Relaxed structures: GaP

The amount of Cd in GaP was varied, by putting it in place of one Ga atom in cells of 36, 16 and 8 atoms. In each cell the atoms and the lattice relaxed.

Cd substituting for Ga in GaP (P63mc), 5.56% Cd, relaxed in PBEsol (VASP):
{"group": "R3m", "cell": {"a": 11.512, "c": 19.07}, "sites": [["Cd", "3a", 0, 0, 0.7211], ["Ga", "3a", 0, 0, 0.0552], ["Ga", "3a", 0, 0, 0.3885], ["Ga", "9b", 0.2208, 0.4416, 0.5568], ["Ga", "9b", 0.2216, 0.1108, 0.5532], ["Ga", "9b", 0.2219, 0.4439, 0.8888], ["Ga", "18c", 0.0003, 0.3344, 0.0555], ["P", "3a", 0, 0, 0.264], ["P", "3a", 0, 0, 0.5914], ["P", "3a", 0, 0, 0.9308], ["P", "9b", 0.2168, 0.4336, 0.4346], ["P", "9b", 0.2216, 0.4433, 0.0963], ["P", "9b", 0.2219, 0.4438, 0.7643], ["P", "18c", 0.0017, 0.3335, 0.265]]}

Cd substituting for Ga in GaP (P63mc), 12.5% Cd, relaxed in PBEsol (VASP):
16
Lattice="-3.8383 -0.0031 -6.4047 3.8383 -0.0031 -6.4047 3.8383 -6.6868 -0.0032" pbc="T T T"
P 3.777 -4.406 -10.457
P 1.919 -1.204 -10.516
Ga 1.919 -5.562 -9.602
Ga 0.027 -2.234 -9.612
P 1.919 -5.57 -7.215
P 0.024 -2.232 -7.24
P 3.815 -2.232 -7.24
P 5.757 -5.595 -7.098
Ga -1.919 -1.142 -6.457
Ga -0.014 -4.444 -6.391
Ga 3.852 -4.444 -6.391
Ga 1.919 -1.121 -6.35
P 3.899 -4.403 -4.052
P 1.919 -1.122 -3.976
Cd 1.919 -5.604 -3.155
Ga -0.027 -2.231 -3.207

Cd substituting for Ga in GaP (P63mc), 25% Cd, relaxed in PBEsol (VASP):
8
Lattice="3.8317 0 0 -1.9158 3.3183 0 0 0 13.1847" pbc="T T T"
P 0 2.212 2.208
Cd 1.916 1.106 3.425
P 1.916 1.106 5.922
Ga 0 2.212 6.723
P 0 2.212 9.097
Ga 1.916 1.106 9.895
P 1.916 1.106 12.259
Ga 0 2.212 13.072
